Relaxed structures: PtNiGeSi

Films of PtNiGeSi with (010) faces were cut to different thicknesses. Each has the bulk's composition, and bare surfaces. Indices refer to the conventional cell of the ordered crystal (Pmc21). The in-plane lattice was held at the bulk's, and all atoms relaxed.

PtNiGeSi (Pmc21), relaxed in PBEsol (GPAW):
{"group": "Pmc2_1", "cell": {"a": 3.485, "b": 5.879, "c": 5.463}, "sites": [["Ge", "2b", 0.5, 0.1433, 0.8166], ["Ni", "2a", 0, 0.0567, 0.5066], ["Pt", "2b", 0.5, 0.4356, 0.4952], ["Si", "2a", 0, 0.3143, 0.1816]]}

The (010) surface of PtNiGeSi (Pmc21), 5.9 Å film, relaxed in PBEsol (GPAW):
8
Lattice="5.4628 0 0 0 3.4833 0 0 0 18.1289" pbc="T T F"
Pt 5.207 1.742 6.767
Si 3.774 0 7.265
Ge 1.841 1.742 8.012
Ni 0.104 0 8.774
Ni 2.836 0 9.355
Ge 4.572 1.742 10.117
Si 1.042 0 10.864
Pt 2.475 1.742 11.362

The (010) surface of PtNiGeSi (Pmc21), 11.8 Å film, relaxed in PBEsol (GPAW):
16
Lattice="5.4628 0 0 0 3.4833 0 0 0 24.0103" pbc="T T F"
Pt 5.181 1.742 6.767
Si 3.735 0 7.256
Ge 1.822 1.742 8
Ni 0.11 0 8.77
Ni 2.771 0 9.392
Ge 4.47 1.742 9.893
Si 1.027 0 10.902
Pt 2.735 1.742 11.642
Pt 0.004 1.742 12.368
Si 3.758 0 13.108
Ge 1.739 1.742 14.117
Ni 0.039 0 14.618
Ni 2.841 0 15.241
Ge 4.554 1.742 16.01
Si 1.003 0 16.754
Pt 2.45 1.742 17.244

The (010) surface of PtNiGeSi (Pmc21), 17.6 Å film, relaxed in PBEsol (GPAW):
24
Lattice="5.4628 0 0 0 3.4833 0 0 0 29.8916" pbc="T T F"
Pt 5.166 1.742 6.766
Si 3.722 0 7.259
Ge 1.801 1.742 8.011
Ni 0.098 0 8.773
Ni 2.756 0 9.392
Ge 4.46 1.742 9.888
Si 1.012 0 10.907
Pt 2.728 1.742 11.633
Pt 0 1.742 12.377
Si 3.752 0 13.099
Ge 1.756 1.742 14.1
Ni 0.062 0 14.611
Ni 2.794 0 15.28
Ge 4.487 1.742 15.792
Si 1.021 0 16.792
Pt 2.732 1.742 17.514
Pt 5.46 1.742 18.259
Si 3.743 0 18.984
Ge 1.728 1.742 20.004
Ni 0.024 0 20.499
Ni 2.829 0 21.119
Ge 4.533 1.742 21.881
Si 0.991 0 22.633
Pt 2.435 1.742 23.125
